Relaxed structures: VAu2

Biaxial strain was applied to VAu2 in the (010) plane. Positive strain is tensile. The atoms and the rest of the lattice relaxed, so that the only stress is the imposed one.

VAu2 (Cmcm), +1.2% biaxial strain in the (010) plane, spin-polarized, relaxed in PBEsol:
{"group": "Cmcm", "cell": {"a": 8.518, "b": 4.743, "c": 4.836}, "sites": [["Au", "8g", 0.1626, 0.2553, 0.75], ["V", "4c", 0, 0.2442, 0.25]]}

VAu2 (Cmcm), +2.4% biaxial strain in the (010) plane, spin-polarized, relaxed in PBEsol:
{"group": "Cmcm", "cell": {"a": 8.619, "b": 4.707, "c": 4.893}, "sites": [["Au", "8g", 0.1621, 0.2529, 0.75], ["V", "4c", 0, 0.2469, 0.25]]}

VAu2 (Cmcm), +2.4% biaxial strain in the (010) plane, spin-polarized, relaxed in r2SCAN (doubtful):
{"group": "Fmmm", "cell": {"a": 4.771, "b": 4.962, "c": 8.742}, "sites": [["Au", "8i", 0, 0, 0.162], ["V", "4b", 0, 0, 0.5]]}

VAu2 (Cmcm), +2.4% biaxial strain in the (010) plane, spin-polarized, relaxed in HSE06 (doubtful):
{"group": "Fmmm", "cell": {"a": 4.772, "b": 4.964, "c": 8.907}, "sites": [["Au", "8i", 0, 0, 0.1603], ["V", "4b", 0, 0, 0.5]]}

VAu2 (Cmcm), +3.6% biaxial strain in the (010) plane, spin-polarized, relaxed in PBEsol:
{"group": "Cmcm", "cell": {"a": 8.72, "b": 4.672, "c": 4.95}, "sites": [["Au", "8g", 0.1616, 0.2508, 0.75], ["V", "4c", 0, 0.2492, 0.25]]}

VAu2 (Cmcm), +3.6% biaxial strain in the (010) plane, spin-polarized, relaxed in r2SCAN (doubtful):
{"group": "Cmcm", "cell": {"a": 8.845, "b": 4.735, "c": 5.02}, "sites": [["Au", "8g", 0.1614, 0.2501, 0.75], ["V", "4c", 0, 0.2499, 0.25]]}

VAu2 (Cmcm), +3.6% biaxial strain in the (010) plane, spin-polarized, relaxed in HSE06 (doubtful):
{"group": "Cmcm", "cell": {"a": 9.012, "b": 4.739, "c": 5.022}, "sites": [["Au", "8g", 0.1596, 0.2497, 0.75], ["V", "4c", 0, 0.2504, 0.25]]}

VAu2 (Cmcm), +3.6% biaxial strain in the (010) plane, other dimensions held, spin-polarized, relaxed in PBEsol:
{"group": "Cmcm", "cell": {"a": 8.72, "b": 4.779, "c": 4.95}, "sites": [["Au", "8g", 0.1619, 0.2518, 0.75], ["V", "4c", 0, 0.248, 0.25]]}

VAu2 (Cmcm), +3.6% biaxial strain in the (010) plane, other dimensions held, spin-polarized, relaxed in r2SCAN (doubtful):
{"group": "Fmmm", "cell": {"a": 4.845, "b": 5.02, "c": 8.845}, "sites": [["Au", "8i", 0, 0, 0.1616], ["V", "4b", 0, 0, 0.5]]}

VAu2 (Cmcm), +3.6% biaxial strain in the (010) plane, other dimensions held, spin-polarized, relaxed in HSE06 (doubtful):
{"group": "Fmmm", "cell": {"a": 4.847, "b": 5.022, "c": 9.012}, "sites": [["Au", "8i", 0, 0, 0.1596], ["V", "4b", 0, 0, 0.5]]}
